Relaxed structures: AuS

In AuS, every Au atom was replaced by Cu or Ag. Each began in the structure of AuS, and the atoms and the lattice relaxed within its symmetry.

AuS (P21/c), relaxed in BEEF-vdW (VASP):
{"group": "P2_1/c", "cell": {"a": 6.53, "b": 4.434, "c": 6.591, "beta": 113.71}, "sites": [["Au", "2a", 0, 0, 0], ["Au", "2d", 0.5, 0, 0.5], ["S", "4e", 0.2184, 0.1591, 0.7926]]}

CuS (C2/c), relaxed in r2SCAN (VASP):
{"group": "C2/c", "cell": {"a": 5.571, "b": 4.116, "c": 5.862, "beta": 105.38}, "sites": [["Cu", "4d", 0.25, 0.25, 0.5], ["S", "4e", 0, 0.4022, 0.75]]}

CuS (C2/c), relaxed in PBEsol (VASP):
{"group": "C2/c", "cell": {"a": 5.609, "b": 3.994, "c": 5.755, "beta": 106.69}, "sites": [["Cu", "4d", 0.25, 0.25, 0.5], ["S", "4e", 0, 0.3869, 0.75]]}

CuS (C2/c), relaxed in BEEF-vdW (VASP) (doubtful: it relaxed to a cell whose proportions differ from the given one's by over 8%):
{"group": "C2/c", "cell": {"a": 5.469, "b": 4.461, "c": 5.959, "beta": 103.94}, "sites": [["Cu", "4d", 0.25, 0.25, 0.5], ["S", "4e", 0, 0.4264, 0.75]]}

AgS (C2/c), relaxed in r2SCAN (VASP) (doubtful: two programs disagree under PBEsol):
{"group": "C2/c", "cell": {"a": 6.08, "b": 4.296, "c": 6.331, "beta": 105.56}, "sites": [["Ag", "4d", 0.25, 0.25, 0.5], ["S", "4e", 0, 0.3871, 0.75]]}

AgS (C2/c), relaxed in BEEF-vdW (VASP):
{"group": "C2/c", "cell": {"a": 6.125, "b": 4.509, "c": 6.424, "beta": 104.86}, "sites": [["Ag", "4d", 0.25, 0.25, 0.5], ["S", "4e", 0, 0.4021, 0.75]]}

CuS (P21/c), held on the lattice of AuS, relaxed in r2SCAN (VASP):
{"group": "P2_1/c", "cell": {"a": 6.445, "b": 4.357, "c": 6.488, "beta": 113.84}, "sites": [["Cu", "2a", 0, 0, 0], ["Cu", "2d", 0.5, 0, 0.5], ["S", "4e", 0.2189, 0.2007, 0.8001]]}

CuS (P21/c), held on the lattice of AuS, relaxed in PBEsol (VASP):
{"group": "P2_1/c", "cell": {"a": 6.292, "b": 4.312, "c": 6.372, "beta": 113.3}, "sites": [["Cu", "2a", 0, 0, 0], ["Cu", "2d", 0.5, 0, 0.5], ["S", "4e", 0.2228, 0.1909, 0.7921]]}

CuS (P21/c), held on the lattice of AuS, relaxed in BEEF-vdW (VASP):
{"group": "P2_1/c", "cell": {"a": 6.53, "b": 4.434, "c": 6.59, "beta": 113.7}, "sites": [["Cu", "2a", 0, 0, 0], ["Cu", "2d", 0.5, 0, 0.5], ["S", "4e", 0.2199, 0.204, 0.7977]]}
